Hf3Ni3Sb4 (I-43d)

The starting structure is Materials Project mp-1212441.

Method
VASP relaxed the atoms and the lattice in PBE, with PBE PAW potentials (Ni_pv, Sb, Hf_pv), a 520 eV cutoff, Gaussian smearing of 0.1 eV and 4×4×4 k-points along the computed cell's own vectors. The spins are collinear and spin–orbit coupling is left out, so no moment has an orbital part. An atom's moment is the part within a sphere round it, so the atoms' moments needn't add up to the cell's.

Computing times, on virtual CPUs of a shared Intel Xeon server
Method | k-points | Work | Runs | Total CPU time
PBE (VASP) | 4×4×4 | 1 cell of 20 atoms, relaxed | 4 | 2.4 h
A total includes any relaxation, mostly from another method's geometry, and further runs for band edges, spin states, other properties or references, whose cells and meshes can differ.

The PBE formation energy is against the pure elements, each relaxed by the same method, and has no fitted corrections. In a test on known compounds, such values lay typically 0.05 eV per atom from measured enthalpies, and over 0.18 in one case of ten. It doesn't show whether the crystal is stable against other compounds.

Structure
The crystal is cubic, I-43d (No. 220), with a = 9.082 Å. These and the sites are of the conventional cell, and the computed one has 20 atoms.

Element | Site | Position | Spin moment in PBE (μB)
Ni | 12b | 0, 1/4, 0.8750 | 0.00
Sb | 16c | 0.0834, 0.0834, 0.0834 | 0.00
Hf | 12a | 0, 1/4, 0.3750 | 0.00

Results
Property | Method and value
Net spin moment of the 20-atom cell | PBE gives 0.00 μB
Formation energy | PBE gives −0.565 eV/atom
Volume | PBE gives 18.73 Å³ per atom

In PBE the state given has no atom with a moment of 0.1 μB or more, and a gap at the computed k-points. Its spins started with sizes of 1.5 μB on Ni. The crystal was first relaxed from a start with parallel spins, and two other patterns of signs were then tried at that geometry. Both ended with much the same moments as the first. An order that wasn't tried may lie lower. The relaxation kept the symmetry of the atoms and their starting spins. Any distortions of under 0.02 Å were then averaged out.

Experiment
The measured lattice constant a is 9.016 Å (Wang, 2001), while PBE gives 9.082 Å.